WPt2Pd2 (C2/m)

The starting structure is a calculated one from the Alexandria database (agm005819295).

Structure relaxed by r2SCAN in the program VASP. Also run on that structure: TPSS (VASP). Relaxed separately: PBEsol (VASP) and the machine-learned potential MACE-MPA-0.

Computing times, on virtual CPUs of a shared Intel Xeon server
Method | k-points | One run
r2SCAN (VASP) | 11×11×8 | not given
r2SCAN (GPAW) | 11×11×8 | 5.7 min on 8 CPUs
PBEsol (VASP) | 11×11×8 | not given
TPSS (VASP) | 11×11×8 | not given
MACE-MPA-0 | n/a | under 1 s on 1 CPU
One run is the wall time to compute the 5-atom cell from scratch, at fixed geometry with those k-points, plus any analysis of its bands, orbitals and charges, which differs between methods.

The density of states is a broadened average over interpolated bands, and can be 20% or more from the value at the Fermi level itself.

The crystal is monoclinic (C2/m). Its primitive cell in fractional coordinates:
a, b, c = 4.788, 4.788, 6.175 Å; α, β, γ = 129.53°, 129.53°, 47.83°
Pd 0.2033 0.2033 0.5996
Pd 0.7967 0.7967 0.4004
W 0 0 0
Pt 0.3987 0.3987 0.1902
Pt 0.6013 0.6013 0.8098

Formation energy (eV/atom): r2SCAN gives −0.210, PBEsol gives −0.242, MACE-MPA-0 gives −0.218
Volume per atom (Å³): r2SCAN gives 15.06, PBEsol gives 14.75, MACE-MPA-0 gives 15.35
Bulk modulus (GPa): MACE-MPA-0 gives 259
Density of states within 0.4 eV of E_F (states/eV per atom): r2SCAN gives 0.68, PBEsol gives 0.72, TPSS gives 0.74

It has no band gap in r2SCAN, and the states at the Fermi level are mainly Pt d and Pd d.

At 0 K, MACE-MPA-0 finds no imaginary vibration in a supercell of 40 atoms.